Pd3Ni3Ge2Si (P-62m)

The starting structure is a calculated one from the Open Quantum Materials Database.

Structure relaxed by r2SCAN in our DFT code. Also run on that structure: the hybrid HSE06 (our DFT code). Relaxed separately: PBEsol (our DFT code).

Computing times, on virtual CPUs of a shared AMD EPYC server
Method | k-points | One run
r2SCAN (our DFT code) | 6×6×9 | 73 s on 1 CPU
PBEsol (our DFT code) | 6×6×9 | 43 s on 1 CPU
SCAN (GPAW) | 6×6×9 | not given
HSE06 (our DFT code) | 6×6×9 | 56 s on 8 CPUs
HISS+SOC (our DFT code) | 6×6×9 | 3.6 min on 16 CPUs
PBEsol+DMFT (w2dynamics) | 12×8×8 | not given
One run is the wall time to compute the 9-atom cell from scratch, at fixed geometry with those k-points, plus any analysis of its bands, orbitals and charges, which differs between methods. DMFT's k-points and times are for primitive cells, which can have fewer atoms, and one run covers its bands and all the iterations of its loop.

The properties listed below are for a state with no moment on Ni. The resistivity is only the part that phonons cause in a perfect, ordered crystal, by the Boltzmann equation with harmonic phonons and no thermal expansion. In tests, half of 74 compounds measured 1.1 to 2 times r2SCAN's value, or 1.2 to 2.1 times PBEsol's, in part from their defects. A quarter measured more, carbides often several times as much, and a few about a third less than was computed. The mean over directions is the inverse of the mean conductivity, and is near a polycrystal's value. HSE06 tends to make a metal's bands too wide and its moments too large, so a GGA is often nearer to measurement. The density of states is a broadened average over interpolated bands, and can be 20% or more from the value at the Fermi level itself.

Hexagonal, P-62m (No. 189), with a = 6.211 Å, c = 3.515 Å
Si 1b (0, 0, 1/2)
Ni 3f (0, 0.2463, 0)
Ge 2c (1/3, 2/3, 0)
Pd 3g (0, 0.6064, 1/2)

Property | Method and value
Formation energy (eV/atom) | r2SCAN gives −0.489, PBEsol gives −0.566
Volume per atom (Å³) | r2SCAN gives 13.05, PBEsol gives 12.86
Resistivity from phonons at 300 K (mean over directions), in μΩ cm | r2SCAN gives 16.9, PBEsol gives 17.0
Bulk modulus (GPa) | PBEsol gives 196
Density of states at E_F (states/eV per atom) | r2SCAN gives 0.27, HSE06 gives 0.20, PBEsol gives 0.28
Shear modulus (GPa) | PBEsol gives 62

It has no band gap in r2SCAN. It has none in HSE06 or HISS+SOC either. Dynamical mean-field theory (PBEsol+DMFT in w2dynamics; U = 8.5 eV and J = 0.93 eV on Ni d; U = 5.1 eV and J = 0.7 eV on Pd d) describes the paramagnet at 600 K. Such results depend on U and J. The paramagnet is a Fermi liquid. It has a mass enhancement of 1.1 and no large unscreened d moment.

At 0 K, r2SCAN finds no imaginary vibration in a supercell of 144 atoms.